Relaxed structures: InGa3Al4N8

In InGa3Al4N8, every Ga atom was replaced by B or Sb. Each began in the structure of InGa3Al4N8, and the atoms and the lattice relaxed within its symmetry.

InGa3Al4N8 (R3m), relaxed in r2SCAN (VASP):
{"group": "R3m", "cell": {"a": 3.176, "c": 62.661}, "sites": [["Al", "3a", 0, 0, 0.3782], ["Al", "3a", 0, 0, 0.4995], ["Al", "3a", 0, 0, 0.6226], ["Al", "3a", 0, 0, 0.7514], ["Ga", "3a", 0, 0, 0.1254], ["Ga", "3a", 0, 0, 0.2485], ["Ga", "3a", 0, 0, 0.8735], ["In", "3a", 0, 0, 0], ["N", "3a", 0, 0, 0.0942], ["N", "3a", 0, 0, 0.2175], ["N", "3a", 0, 0, 0.3486], ["N", "3a", 0, 0, 0.4696], ["N", "3a", 0, 0, 0.5926], ["N", "3a", 0, 0, 0.7212], ["N", "3a", 0, 0, 0.8423], ["N", "3a", 0, 0, 0.9651]]}

InB3Al4N8 (R3m), unstable to distortion according to a learned potential, relaxed in PBEsol (VASP):
{"group": "R3m", "cell": {"a": 2.962, "c": 58.799}, "sites": [["Al", "3a", 0, 0, 0.3801], ["Al", "3a", 0, 0, 0.5024], ["Al", "3a", 0, 0, 0.6156], ["Al", "3a", 0, 0, 0.7572], ["B", "3a", 0, 0, 0.1281], ["B", "3a", 0, 0, 0.2416], ["B", "3a", 0, 0, 0.8733], ["In", "3a", 0, 0, 0.9967], ["N", "3a", 0, 0, 0.1025], ["N", "3a", 0, 0, 0.2157], ["N", "3a", 0, 0, 0.349], ["N", "3a", 0, 0, 0.4705], ["N", "3a", 0, 0, 0.5836], ["N", "3a", 0, 0, 0.7256], ["N", "3a", 0, 0, 0.8476], ["N", "3a", 0, 0, 0.9605]]}

InSb3Al4N8 (R3m), unstable to distortion according to a learned potential, relaxed in PBEsol (VASP):
{"group": "R3m", "cell": {"a": 3.208, "c": 74.974}, "sites": [["Al", "3a", 0, 0, 0.2574], ["Al", "3a", 0, 0, 0.3643], ["Al", "3a", 0, 0, 0.509], ["Al", "3a", 0, 0, 0.6239], ["In", "3a", 0, 0, 0.9945], ["N", "3a", 0, 0, 0.0238], ["N", "3a", 0, 0, 0.1717], ["N", "3a", 0, 0, 0.283], ["N", "3a", 0, 0, 0.3897], ["N", "3a", 0, 0, 0.5356], ["N", "3a", 0, 0, 0.6489], ["N", "3a", 0, 0, 0.7802], ["N", "3a", 0, 0, 0.9171], ["Sb", "3a", 0, 0, 0.1278], ["Sb", "3a", 0, 0, 0.7391], ["Sb", "3a", 0, 0, 0.8841]]}

InSb3Al4N8 (R3m), held on the lattice of InGa3Al4N8, relaxed in r2SCAN (VASP):
{"group": "R3m", "cell": {"a": 3.176, "c": 62.661}, "sites": [["Al", "3a", 0, 0, 0.3782], ["Al", "3a", 0, 0, 0.4965], ["Al", "3a", 0, 0, 0.6321], ["Al", "3a", 0, 0, 0.7471], ["In", "3a", 0, 0, 0.0045], ["N", "3a", 0, 0, 0.0853], ["N", "3a", 0, 0, 0.2213], ["N", "3a", 0, 0, 0.3499], ["N", "3a", 0, 0, 0.4676], ["N", "3a", 0, 0, 0.6036], ["N", "3a", 0, 0, 0.7183], ["N", "3a", 0, 0, 0.8336], ["N", "3a", 0, 0, 0.9714], ["Sb", "3a", 0, 0, 0.1182], ["Sb", "3a", 0, 0, 0.2535], ["Sb", "3a", 0, 0, 0.8689]]}

InSb3Al4N8 (R3m), held on the lattice of InGa3Al4N8, relaxed in PBEsol (VASP):
{"group": "R3m", "cell": {"a": 3.176, "c": 62.616}, "sites": [["Al", "3a", 0, 0, 0.253], ["Al", "3a", 0, 0, 0.3677], ["Al", "3a", 0, 0, 0.5032], ["Al", "3a", 0, 0, 0.6219], ["In", "3a", 0, 0, 0.9956], ["N", "3a", 0, 0, 0.0286], ["N", "3a", 0, 0, 0.1664], ["N", "3a", 0, 0, 0.282], ["N", "3a", 0, 0, 0.3964], ["N", "3a", 0, 0, 0.5323], ["N", "3a", 0, 0, 0.6502], ["N", "3a", 0, 0, 0.7787], ["N", "3a", 0, 0, 0.9149], ["Sb", "3a", 0, 0, 0.131], ["Sb", "3a", 0, 0, 0.7464], ["Sb", "3a", 0, 0, 0.8816]]}
